VSiSe (P4/nmm)

This crystal was built from NbSiSe (P4/nmm) by replacing Nb by V.

The geometry is from r2SCAN+rVV10 (VASP, 500 eV cutoff) under symmetry constraints. Single-point runs followed with the hybrid HSE06 (VASP) and RPA@r2SCAN (VASP). Values from rev-vdW-DF2 (VASP) follow a separate relaxation.

Computing times, on virtual CPUs of a shared Intel Xeon server
Method | k-points | One run
r2SCAN+rVV10 (VASP) | 12×12×4 | not given
rev-vdW-DF2 (VASP) | 12×12×4 | not given
mBEEF (VASP) | 12×12×4 | not given
HSE06 (VASP) | 10×10×4 | not given
RPA@r2SCAN (VASP) | n/a | not given
PBEsol+DMFT (w2dynamics) | 12×12×4 | 6 min on 8 CPUs
One run is the wall time to compute the 6-atom cell from scratch, at fixed geometry with those k-points, plus any analysis of its bands, orbitals and charges, which differs between methods. HSE06 (VASP) takes its exact exchange from every second k-point along each axis. The RPA's time for a cell covers about twenty starts of its program, on the primitive cell and several k-meshes, which count as one run. DMFT's k-points and times are for primitive cells, which can have fewer atoms, and one run covers its bands and all the iterations of its loop.

The RPA's numerical error is about 5 meV per atom in a crystal with a clear gap and 15 in one without, or at times three times that, so it doesn't resolve smaller differences. HSE06 tends to make a metal's bands too wide and its moments too large, so a GGA is often nearer to measurement. The density of states is a broadened average over interpolated bands, and can be 20% or more from the value at the Fermi level itself.

The crystal is tetragonal (P4/nmm). Its primitive cell in extended XYZ format, in Å:
6
Lattice="-3.3346 0 0 0 -3.3346 0 0 0 8.9955" pbc="T T T"
Si 0 0 0
Si -1.667 -1.667 0
Se -1.667 0 5.997
Se 0 -1.667 2.999
V -1.667 0 1.869
V 0 -1.667 7.127

Property | Method and value
Formation energy (eV/atom) | r2SCAN+rVV10 gives −0.535, rev-vdW-DF2 gives −0.480, RPA@r2SCAN gives −0.480
Volume per atom (Å³) | r2SCAN+rVV10 gives 16.67, rev-vdW-DF2 gives 16.57
Density of states at E_F (states/eV per atom) | r2SCAN+rVV10 gives 0.50, HSE06 gives 0.31, rev-vdW-DF2 gives 0.60

It has no band gap in r2SCAN+rVV10, and the states at the Fermi level are mainly V d. It has none in HSE06 either. Dynamical mean-field theory (PBEsol+DMFT in w2dynamics; U = 4.9 eV and J = 0.64 eV on V d; a static U of 3 eV on Se p) describes the paramagnet at 600 K. Such results depend on U and J, and some true Mott insulators stay metals. The paramagnet is a Fermi liquid. It has a mass enhancement of 1.3 and no large unscreened d moment.